Relaxed structures: Ga4PAsSb2

Superlattices of Ga4PAsSb2 and Ga4PAsBi2 were built with (001) interfaces. Each has n planes of Sb and then n of Bi, and n was varied. Indices refer to the conventional cell of the ordered crystal (Cm). Each stands free: its atoms and lattice relaxed, so the two kinds of layer share one in-plane lattice. The two pure crystals are given unstrained, in the same structure.

Ga4PAsSb2 (Cm), relaxed in LDA (SIESTA):
{"group": "Cm", "cell": {"a": 13.668, "b": 4.114, "c": 7.127, "beta": 100.01}, "sites": [["As", "2a", 0.1873, 0, 0.0623], ["Ga", "2a", 0.0058, 0, 0.0027], ["Ga", "2a", 0.0131, 0.5, 0.5036], ["Ga", "2a", 0.2409, 0, 0.7391], ["Ga", "2a", 0.2416, 0.5, 0.2552], ["P", "2a", 0.1877, 0.5, 0.5627], ["Sb", "2a", 0.4362, 0, 0.8087], ["Sb", "2a", 0.4374, 0.5, 0.3158]]}

Ga4PAsBiSb (Cm), 1 + 1 superlattice, relaxed in PBEsol (our DFT code):
{"group": "Cm", "cell": {"a": 13.858, "b": 4.155, "c": 7.21, "beta": 99.96}, "sites": [["As", "2a", 0.3135, 0.5, 0.9396], ["Bi", "2a", 0.0639, 0, 0.6853], ["Ga", "2a", 0.2581, 0.5, 0.2606], ["Ga", "2a", 0.2636, 0, 0.7459], ["Ga", "2a", 0.4835, 0, 0.4896], ["Ga", "2a", 0.4928, 0.5, 0.0027], ["P", "2a", 0.3111, 0, 0.4347], ["Sb", "2a", 0.0636, 0.5, 0.1916]]}

Ga4PAsBiSb (Cm), 1 + 1 superlattice, relaxed in LDA (SIESTA):
{"group": "Cm", "cell": {"a": 13.809, "b": 4.145, "c": 7.191, "beta": 99.97}, "sites": [["As", "2a", 0.3134, 0.5, 0.9397], ["Bi", "2a", 0.0638, 0, 0.6851], ["Ga", "2a", 0.258, 0.5, 0.2606], ["Ga", "2a", 0.2632, 0, 0.7459], ["Ga", "2a", 0.4837, 0, 0.4897], ["Ga", "2a", 0.4932, 0.5, 0.0028], ["P", "2a", 0.3111, 0, 0.4347], ["Sb", "2a", 0.0637, 0.5, 0.1916]]}

Ga4PAsBiSb (Cm), 2 + 2 superlattice, relaxed in r2SCAN (our DFT code):
{"group": "Cm", "cell": {"a": 13.888, "b": 4.169, "c": 14.47, "beta": 99.96}, "sites": [["As", "2a", 0.1851, 0, 0.0291], ["As", "2a", 0.1891, 0, 0.5333], ["Bi", "2a", 0.4353, 0.5, 0.1552], ["Bi", "2a", 0.4367, 0, 0.4063], ["Ga", "2a", 0.0059, 0, 0.9966], ["Ga", "2a", 0.0103, 0, 0.5073], ["Ga", "2a", 0.0143, 0.5, 0.7522], ["Ga", "2a", 0.0158, 0.5, 0.2522], ["Ga", "2a", 0.2358, 0.5, 0.1257], ["Ga", "2a", 0.2377, 0, 0.3699], ["Ga", "2a", 0.2409, 0, 0.8688], ["Ga", "2a", 0.2434, 0.5, 0.6287], ["P", "2a", 0.1874, 0.5, 0.2812], ["P", "2a", 0.1877, 0.5, 0.7811], ["Sb", "2a", 0.4357, 0, 0.9023], ["Sb", "2a", 0.4389, 0.5, 0.6602]]}

Ga4PAsBiSb (Cm), 2 + 2 superlattice, relaxed in PBEsol (our DFT code):
{"group": "Cm", "cell": {"a": 13.86, "b": 4.151, "c": 14.433, "beta": 99.94}, "sites": [["As", "2a", 0.1854, 0, 0.0289], ["As", "2a", 0.1897, 0, 0.5333], ["Bi", "2a", 0.4345, 0.5, 0.1551], ["Bi", "2a", 0.4361, 0, 0.406], ["Ga", "2a", 0.0061, 0, 0.9965], ["Ga", "2a", 0.0108, 0, 0.5077], ["Ga", "2a", 0.015, 0.5, 0.7523], ["Ga", "2a", 0.0164, 0.5, 0.2523], ["Ga", "2a", 0.235, 0.5, 0.1256], ["Ga", "2a", 0.2371, 0, 0.3697], ["Ga", "2a", 0.2406, 0, 0.8685], ["Ga", "2a", 0.2432, 0.5, 0.6289], ["P", "2a", 0.188, 0.5, 0.2813], ["P", "2a", 0.1883, 0.5, 0.7812], ["Sb", "2a", 0.4353, 0, 0.902], ["Sb", "2a", 0.4385, 0.5, 0.6604]]}

Ga4PAsBiSb (Cm), 2 + 2 superlattice, relaxed in LDA (SIESTA):
{"group": "Cm", "cell": {"a": 13.808, "b": 4.143, "c": 14.394, "beta": 99.96}, "sites": [["As", "2a", 0.1855, 0, 0.0289], ["As", "2a", 0.1898, 0, 0.5333], ["Bi", "2a", 0.4347, 0.5, 0.1552], ["Bi", "2a", 0.4361, 0, 0.406], ["Ga", "2a", 0.0056, 0, 0.9964], ["Ga", "2a", 0.0103, 0, 0.5075], ["Ga", "2a", 0.0147, 0.5, 0.7523], ["Ga", "2a", 0.0162, 0.5, 0.2522], ["Ga", "2a", 0.2354, 0.5, 0.1257], ["Ga", "2a", 0.2373, 0, 0.3698], ["Ga", "2a", 0.2407, 0, 0.8686], ["Ga", "2a", 0.2435, 0.5, 0.6289], ["P", "2a", 0.1881, 0.5, 0.2814], ["P", "2a", 0.1883, 0.5, 0.7813], ["Sb", "2a", 0.4352, 0, 0.902], ["Sb", "2a", 0.4386, 0.5, 0.6605]]}

Ga4PAsBi2 (Cm), relaxed in PBEsol (our DFT code):
{"group": "Cm", "cell": {"a": 14.052, "b": 4.186, "c": 7.26, "beta": 99.93}, "sites": [["As", "2a", 0.3126, 0.5, 0.9375], ["Bi", "2a", 0.0643, 0, 0.6843], ["Bi", "2a", 0.0648, 0.5, 0.1923], ["Ga", "2a", 0.2626, 0.5, 0.2623], ["Ga", "2a", 0.2627, 0, 0.7459], ["Ga", "2a", 0.4819, 0, 0.4953], ["Ga", "2a", 0.4893, 0.5, 0.9951], ["P", "2a", 0.312, 0, 0.4373]]}

Ga4PAsBi2 (Cm), relaxed in LDA (SIESTA):
{"group": "Cm", "cell": {"a": 13.992, "b": 4.178, "c": 7.243, "beta": 99.94}, "sites": [["As", "2a", 0.1876, 0, 0.0625], ["Bi", "2a", 0.4352, 0, 0.8078], ["Bi", "2a", 0.4359, 0.5, 0.3158], ["Ga", "2a", 0.0101, 0, 0.0045], ["Ga", "2a", 0.0177, 0.5, 0.5046], ["Ga", "2a", 0.2377, 0, 0.7378], ["Ga", "2a", 0.2378, 0.5, 0.2541], ["P", "2a", 0.188, 0.5, 0.5628]]}
